Relaxed structures: PtGeTe

One point defect at a time was put into PtGeTe: Te-on-Ge antisite; Pt-on-Ge antisite; Te vacancy. The perfect cell has 24 atoms. Its lattice was held, and the atoms relaxed.

A neutral Te-on-Ge antisite in PtGeTe (Pca21), 24-atom cell, relaxed in r2SCAN:
24
Lattice="-6.2916 0 -6.278 6.2916 0 -6.278 0 -6.3416 -6.278" pbc="T T T"
Te 0.749 -5.56 -16.486
Te -0.867 -3.928 -14.884
Ge -3.92 -5.6 -13.415
Ge 2.405 -5.591 -13.343
Pt 0.12 -4.898 -12.574
Te -2.372 -4.028 -11.852
Te 0.759 -2.327 -11.859
Te 3.912 -3.999 -11.841
Ge 0.806 -5.618 -10.274
Ge -2.404 -0.783 -10.234
Pt -3.169 -4.872 -9.396
Pt 3.048 -4.903 -9.441
Pt -0.127 -1.528 -9.402
Te -0.749 -4.037 -8.72
Te -3.916 -2.317 -8.675
Te 2.388 -2.324 -8.702
Ge -0.797 -0.755 -7.085
Ge 5.5 -0.753 -7.127
Pt 0.086 -4.871 -6.362
Pt 3.255 -1.457 -6.284
Pt -3.053 -1.444 -6.278
Te 0.776 -2.295 -5.58
Ge -2.337 -0.754 -3.97
Pt -0.091 -1.456 -3.16

A neutral Te-on-Ge antisite in PtGeTe (Pca21), 24-atom cell, relaxed in PBEsol:
24
Lattice="-6.2527 0 -6.2397 6.2527 0 -6.2397 0 -6.2864 -6.2397" pbc="T T T"
Te 0.742 -5.505 -16.382
Te -0.882 -3.871 -14.771
Ge -3.904 -5.556 -13.338
Ge 2.384 -5.547 -13.268
Pt 0.118 -4.846 -12.495
Te -2.351 -3.989 -11.771
Te 3.897 -3.958 -11.761
Te 0.761 -2.312 -11.783
Ge 0.814 -5.576 -10.221
Ge -2.38 -0.774 -10.179
Pt 3.034 -4.851 -9.383
Pt -3.151 -4.823 -9.339
Pt -0.12 -1.522 -9.348
Te -0.745 -4.003 -8.666
Te -3.897 -2.307 -8.618
Te 2.365 -2.311 -8.645
Ge -0.802 -0.742 -7.054
Ge 5.459 -0.742 -7.092
Pt 0.086 -4.818 -6.316
Pt 3.232 -1.458 -6.246
Pt -3.038 -1.444 -6.24
Te 0.777 -2.281 -5.545
Ge -2.316 -0.746 -3.954
Pt -0.083 -1.454 -3.143

A neutral Pt-on-Ge antisite in PtGeTe (Pca21), 24-atom cell, relaxed in r2SCAN:
24
Lattice="-6.2916 0 -6.278 6.2916 0 -6.278 0 -6.3416 -6.278" pbc="T T T"
Pt 0.817 -5.654 -16.55
Te -0.636 -4.164 -15.086
Ge -3.955 -5.578 -13.377
Ge 2.37 -5.591 -13.378
Pt 0.101 -4.884 -12.579
Te -2.375 -4.023 -11.868
Te 3.883 -4.008 -11.845
Te 0.722 -2.246 -11.815
Ge 0.791 -5.584 -10.254
Ge -2.37 -0.752 -10.229
Pt 3.066 -4.888 -9.415
Pt -3.15 -4.823 -9.378
Pt -0.161 -1.552 -9.347
Te -0.753 -4.027 -8.705
Te -3.91 -2.286 -8.673
Te 2.412 -2.318 -8.696
Ge -0.821 -0.764 -7.069
Ge 5.48 -0.744 -7.133
Pt 0.047 -4.852 -6.376
Pt 3.239 -1.458 -6.277
Pt -3.079 -1.432 -6.25
Te 0.753 -2.302 -5.554
Ge -2.37 -0.711 -3.941
Pt -0.102 -1.457 -3.148

A neutral Pt-on-Ge antisite in PtGeTe (Pca21), 24-atom cell, relaxed in PBEsol:
24
Lattice="-6.2527 0 -6.2397 6.2527 0 -6.2397 0 -6.2864 -6.2397" pbc="T T T"
Pt 0.851 -5.64 -16.48
Te -0.616 -4.137 -15.01
Ge -3.946 -5.531 -13.295
Ge 2.34 -5.545 -13.305
Pt 0.094 -4.822 -12.5
Te -2.357 -3.98 -11.791
Te 3.859 -3.964 -11.766
Te 0.716 -2.229 -11.733
Ge 0.798 -5.542 -10.199
Ge -2.341 -0.734 -10.173
Pt 3.053 -4.83 -9.351
Pt -3.13 -4.763 -9.319
Pt -0.151 -1.546 -9.282
Te -0.746 -3.993 -8.65
Te -3.89 -2.269 -8.614
Te 2.392 -2.304 -8.636
Ge 5.432 -0.733 -7.097
Ge -0.83 -0.745 -7.03
Pt 0.036 -4.796 -6.325
Pt 3.211 -1.456 -6.233
Pt -3.069 -1.431 -6.207
Te 0.747 -2.289 -5.514
Ge -2.353 -0.696 -3.922
Pt -0.101 -1.461 -3.126

A neutral Te vacancy in PtGeTe (Pca21), 24-atom cell, relaxed in r2SCAN:
23
Lattice="-6.2916 0 -6.278 6.2916 0 -6.278 0 -6.3416 -6.278" pbc="T T T"
Ge 0.799 -5.581 -16.535
Te -0.743 -4.024 -14.998
Ge -3.942 -5.608 -13.389
Ge 2.412 -5.595 -13.348
Pt 0.113 -4.916 -12.544
Te -2.469 -4.004 -11.838
Te 3.985 -3.998 -11.832
Te 0.776 -2.331 -11.827
Ge 0.812 -5.665 -10.253
Ge -2.361 -0.731 -10.256
Pt -3.244 -4.883 -9.411
Pt 3.061 -4.88 -9.409
Pt -0.102 -1.452 -9.383
Te -3.937 -2.306 -8.798
Te -0.732 -4.071 -8.704
Te 2.352 -2.307 -8.619
Ge -0.907 -0.604 -7.208
Ge 5.486 -0.752 -7.133
Pt 0.103 -4.965 -6.292
Pt -3.02 -1.465 -6.286
Pt 3.284 -1.438 -6.266
Ge -2.368 -0.759 -3.923
Pt -0.113 -1.46 -3.127

A neutral Te vacancy in PtGeTe (Pca21), 24-atom cell, relaxed in PBEsol:
23
Lattice="-6.2527 0 -6.2397 6.2527 0 -6.2397 0 -6.2864 -6.2397" pbc="T T T"
Ge 0.809 -5.541 -16.44
Te -0.737 -3.985 -14.901
Ge -3.928 -5.564 -13.314
Ge 2.383 -5.549 -13.27
Pt 0.102 -4.855 -12.465
Te -2.443 -3.97 -11.76
Te 3.959 -3.961 -11.75
Te 0.765 -2.308 -11.755
Ge 0.823 -5.621 -10.2
Ge -2.332 -0.718 -10.197
Pt -3.214 -4.83 -9.347
Pt 3.05 -4.822 -9.348
Pt -0.093 -1.455 -9.326
Te -3.909 -2.29 -8.731
Te -0.727 -4.031 -8.647
Te 2.339 -2.297 -8.565
Ge -0.912 -0.599 -7.168
Ge 5.432 -0.731 -7.106
Pt 0.096 -4.903 -6.249
Pt -3.014 -1.467 -6.246
Pt 3.253 -1.442 -6.223
Ge -2.346 -0.751 -3.91
Pt -0.105 -1.461 -3.11
